Crystal record: TiSn2Te6 (P-31m)

TiSn2Te6 was built from TiSn2S6 (P-31m; itself made from SnS2 by substitution) by replacing S by Te.

Method
We optimised the atoms and lattice with plane-wave r2SCAN+D3(BJ) in our DFT code, keeping the symmetry. For comparison we relaxed it with the hybrid HSE06+D3(BJ) (our DFT code) and rVV10 (our DFT code).

Computing times, on virtual CPUs of a shared AMD EPYC server
Method | k-points | One run
r2SCAN+D3(BJ) (our DFT code) | 6×6×5 | 56 s on 1 CPU
r2SCAN+D3(BJ) (VASP) | 6×6×5 | not given
rVV10 (our DFT code) | 6×6×5 | 50 s on 1 CPU
MS2 (VASP) | 6×6×5 | not given
mTASK (VASP) | 6×6×5 | not given
HSE06+D3(BJ) (our DFT code) | 6×6×5 | 44 s on 8 CPUs
PBEsol+DMFT (w2dynamics) | 6×6×6 | not given
One run is the wall time to compute the 9-atom cell from scratch, at fixed geometry with those k-points, plus any analysis of its bands, orbitals and charges, which differs between methods. DMFT's k-points and times are for primitive cells, which can have fewer atoms, and one run covers its bands and all the iterations of its loop.

HSE06+D3(BJ) (our DFT code): In tests on layered crystals, this functional made a layer's own lattice about 1% too small, and put the layers about 3% too close. HSE06+D3(BJ) tends to make a metal's bands too wide and its moments too large, so a GGA is often nearer to measurement. The density of states is a broadened average over interpolated bands, and can be 20% or more from the value at the Fermi level itself.

Properties
Formation energy (eV/atom): r2SCAN+D3(BJ) gives −0.322, HSE06+D3(BJ) gives −0.312, rVV10 gives −0.247
Volume per atom (Å³): r2SCAN+D3(BJ) gives 30.74, HSE06+D3(BJ) gives 28.50, rVV10 gives 31.90
Bulk modulus (GPa): HSE06+D3(BJ) gives 45, rVV10 gives 38
Density of states at E_F (states/eV per atom): r2SCAN+D3(BJ) gives 0.78, HSE06+D3(BJ) gives 0.59, rVV10 gives 0.95

It has no band gap in r2SCAN+D3(BJ), and the states at the Fermi level are mainly Te p. It has none in HSE06+D3(BJ) either. With 7×7×7 k-points in place of 6×6×5, r2SCAN+D3(BJ) gives a density of states at E_F of 0.69 states/eV per atom. The hybrid MN12-SX in the program VASP has no result, as it failed a test of convergence. Dynamical mean-field theory (PBEsol+DMFT in w2dynamics; U = 3.7 eV and J = 0.57 eV on Ti d; a static U of 2 eV on Te p) describes the paramagnet at 600 K. Such results depend on U and J, and some true Mott insulators stay metals. The paramagnet is a Fermi liquid. It has a mass enhancement of 1.0 and no large unscreened d moment.

Stability
At 0 K, r2SCAN+D3(BJ) finds no imaginary vibration at the zone centre.

Structure
The crystal is trigonal (P-31m). Its primitive cell in extended XYZ format, in Å:
9
Lattice="7.1578 0 0 -3.5789 6.1989 0 0 0 6.2354" pbc="T T T"
Te -1.121 1.942 1.655
Te 1.121 1.942 4.58
Te 2.458 4.257 1.655
Te -2.458 4.257 4.58
Te 2.243 0 1.655
Te 4.915 0 4.58
Ti 0 0 0
Sn 3.579 2.066 0
Sn 0 4.133 0